Orthorhombic WMo3C4 from first principles

The starting structure is that of MoC (P-6m2), with 1/4 of the Mo replaced by W in one ordered arrangement.

How was it computed?
PBEsol: plane-wave DFT, gave the structure
MACE-MPA-0: machine-learned potential, relaxed for itself

Computing times, on virtual CPUs of a shared Intel Xeon (Granite Rapids) server
Method | k-points | One run
PBEsol | 12×12×12 | 2.1 min on 2 CPUs
r2SCAN+SOC | 12×12×12 | 11 min on 2 CPUs
MACE-MPA-0 | n/a | under 1 s on 1 CPU
One run is the wall time to compute the 8-atom cell from scratch, at fixed geometry with those k-points, plus any analysis of its bands, orbitals and charges, which differs between methods.

The density of states is a broadened average over interpolated bands, and can be 20% or more from the value at the Fermi level itself. The formation energy's elemental references include diamond-cubic C.

Where are the atoms?
The crystal is orthorhombic (Imm2). Its primitive cell in extended XYZ format, in Å:
8
Lattice="-2.8928 0 0 0 0 -5.0129 1.4464 -5.6212 -2.5065" pbc="T T T"
C 0 -1.407 -1.676
C -1.446 -1.406 -4.173
C -1.446 -4.214 -4.182
C 0 -4.215 -6.679
Mo 0 0 -5.009
Mo -1.446 -2.814 -2.506
Mo 0 -2.807 -5.013
W -1.446 0 -2.51

What does the calculation predict?
Property | PBEsol | MACE-MPA-0
Formation energy (eV/atom) | −0.232 | −0.094
Volume per atom (Å³) | 10.19 | 10.28
Bulk modulus (GPa) | 382 | 394
Density of states at E_F (states/eV per atom) | 0.19 | n/a
Shear modulus (GPa) | 268 | 173
Highest phonon at Γ (cm⁻¹) | 739 | 621

It has no band gap in PBEsol.

What is known of its stability?
At 0 K, PBEsol finds no imaginary vibration at the zone centre.